Relaxed structures: W3O8

In W3O8, every O atom was replaced by H, N or S. Each began in the structure of W3O8, and the atoms and the lattice relaxed within its symmetry.

W3S8 (Cmmm), unstable to distortion according to a learned potential, relaxed in PBE (VASP):
{"group": "Cmmm", "cell": {"a": 7.801, "b": 12.654, "c": 4.641}, "sites": [["S", "2b", 0, 0.5, 0], ["S", "2d", 0, 0, 0.5], ["S", "4j", 0, 0.3045, 0.5], ["S", "8p", 0.1853, 0.1501, 0], ["W", "2a", 0, 0, 0], ["W", "4i", 0, 0.3135, 0]]}

W3N8 (Cmmm), held on the lattice of W3O8, relaxed in PBE (VASP):
{"group": "Cmmm", "cell": {"a": 6.549, "b": 10.325, "c": 3.819}, "sites": [["N", "2b", 0, 0.5, 0], ["N", "2d", 0, 0, 0.5], ["N", "4j", 0, 0.2769, 0.5], ["N", "8p", 0.2075, 0.1366, 0], ["W", "2a", 0, 0, 0], ["W", "4i", 0, 0.3091, 0]]}
